Computed properties of B6Ge (R-3m)

This crystal was built from B6C (R-3m) by replacing C by Ge.

We optimised the atoms and lattice with plane-wave r2SCAN in our DFT code, keeping the symmetry. For comparison we relaxed it with the hybrid HSE06 (our DFT code), PBEsol (our DFT code) and the machine-learned potential PET-OMat-S.

Computing times, on virtual CPUs of a shared Intel Xeon server
Method | k-points | One run
r2SCAN (our DFT code) | 7×7×7 | 67 s on 1 CPU
r2SCAN (GPAW) | 7×7×7 | not given
PBEsol (our DFT code) | 7×7×7 | 42 s on 1 CPU
SCAN (VASP) | 7×7×7 | not given
SCAN+rVV10 (VASP) | 7×7×7 | not given
HISS (our DFT code) | 7×7×7 | 2.2 min on 6 CPUs
HSE06 (our DFT code) | 7×7×7 | 2.1 min on 6 CPUs
PET-OMat-S | n/a | 1 s on 1 CPU
One run is the wall time to compute the 14-atom cell from scratch, at fixed geometry with those k-points, plus any analysis of its bands, orbitals and charges, which differs between methods.

HSE06 tends to make a metal's bands too wide and its moments too large, so a GGA is often nearer to measurement. The density of states is a broadened average over interpolated bands, and can be 20% or more from the value at the Fermi level itself.

{"space_group": "R-3m (No. 166, hexagonal axes)", "abc_angstrom": [6.244, 6.244, 11.843], "angles": [90, 90, 120], "sites": [["B", "18h", 0.1043, 0.2085, 0.382], ["B", "18h", 0.1848, 0.3696, 0.1384], ["Ge", "6c", 0, 0, 0.1306]]}

At 0 K, r2SCAN finds no imaginary vibration at the zone centre. In r2SCAN it is unstable against its elements.

Property | Method and value
Formation energy (eV/atom) | r2SCAN gives 0.058, HSE06 gives 0.063, PBEsol gives 0.074, PET-OMat-S gives 0.062
Volume per atom (Å³) | r2SCAN gives 9.52, HSE06 gives 9.48, PBEsol gives 9.41, PET-OMat-S gives 9.52
Bulk modulus (GPa) | HSE06 gives 170, PBEsol gives 163, PET-OMat-S gives 151
Density of states within 0.4 eV of E_F (states/eV per atom) | r2SCAN gives 0.11, HSE06 gives 0.08, PBEsol gives 0.15
Shear modulus (GPa) | HSE06 gives 97, PBEsol gives 76, PET-OMat-S gives 101
Debye temperature from elasticity (K) | HSE06 gives 832, PBEsol gives 739, PET-OMat-S gives 843
Highest phonon at Γ (cm⁻¹) | r2SCAN gives 976, HSE06 gives 1008, PBEsol gives 976, PET-OMat-S gives 941

It has no band gap in r2SCAN, and the states at the Fermi level are mainly B p and Ge p. It has none in HSE06 either.